Orthorhombic SmMnO3 from first principles

The starting structure is Materials Project mp-22203.

Method
VASP relaxed the atoms and the lattice in PBE+U, with PBE PAW potentials (O, Mn_pv, Sm_3), a 520 eV cutoff, Gaussian smearing of 0.05 eV, U = 3.9 eV on Mn d and 4×3×4 k-points along the computed cell's own vectors. r2SCAN was run once at that geometry, with no U, from the same starting spins. The spins are collinear and spin–orbit coupling is left out, so no moment has an orbital part. An atom's moment is the part within a sphere round it, so the atoms' moments needn't add up to the cell's. In a test, such moments on V to Ni lay typically 0.2 to 0.4 μB from measured ordered moments. In a test, a search of spin orders like the one below ended with antiparallel spins for three in four known antiferromagnets, and with parallel ones for seven in eight ferromagnets.

Computing times, on virtual CPUs of a shared server
Method | k-points | Work | Runs | Total CPU time
PBE+U (VASP) | 4×3×4 | 1 cell of 20 atoms, relaxed | 4 | 48 min
r2SCAN (VASP) | 4×3×4 | 1 cell of 20 atoms, fixed geometry | 1 | 29 min
A total includes any relaxation, mostly from another method's geometry, and further runs for band edges, spin states, other properties or references, whose cells and meshes can differ.

The 4f electrons of Sm are frozen in the core, as in Sm³⁺, so no computed moment includes theirs. By Hund's rules the free ion has 0.71 μB, from spin and orbit together, and a crystal's field can lower that. The PBE+U formation energy is against the pure elements, each relaxed by the same method but with no U on Mn. It includes the fitted corrections of Wang et al. (2021) that the Materials Project uses: −0.687 eV for each O and −1.668 eV for each Mn. In a test on known compounds, such values lay typically 0.05 eV per atom from measured enthalpies, and over 0.18 in one case of ten. It doesn't show whether the crystal is stable against other compounds.

Structure
The crystal is orthorhombic, Pnma (No. 62), with a = 5.940 Å, b = 7.574 Å, c = 5.417 Å. These and the sites are of the conventional cell, and the computed one has 20 atoms.

Element | Site | Position | Spin moment in PBE+U, without the 4f electrons of Sm (μB) | Spin moment in r2SCAN, without the 4f electrons of Sm (μB)
O | 8d | 0.1770, 0.5512, 0.2071 | 0.01 | 0.05
O | 4c | 0.4671, 1/4, 0.1056 | −0.03 | 0.01
Mn | 4b | 0, 0, 1/2 | 3.88 | 3.75
Sm | 4c | 0.0794, 1/4, 0.9828 | 0.01 | 0.01

Results
Net spin moment of the 20-atom cell, without the 4f electrons of Sm: PBE+U gives 16.00 μB, r2SCAN gives 16.00 μB
Formation energy: PBE+U gives −2.998 eV/atom
Volume: PBE+U gives 12.19 Å³ per atom

In PBE+U the state given has parallel spins, and a gap at the computed k-points. Its spins started with sizes of 5 μB on Mn. The crystal was first relaxed from a start with parallel spins, and two other patterns of signs were then tried at that geometry. The first state is the one given. The nearest other had antiparallel spins that cancel, and lay 10 meV per atom of Mn above it. So small a difference leaves the true order open. The relaxation kept the symmetry of the atoms and their starting spins. Any distortions of under 0.02 Å were then averaged out.

Experiment
The measured lattice constant a is 5.8541 Å (Crystallography Open Database entry 1544472, 2013; the middle of 3 reports), while PBE+U gives 5.940 Å. The measured lattice constant b is 7.477 Å (Mori et al., 2002; the middle of 3 reports), while PBE+U gives 7.574 Å. The measured lattice constant c is 5.3648 Å at 296 K (Mihalik et al., 2023; the middle of 3 reports), while PBE+U gives 5.417 Å.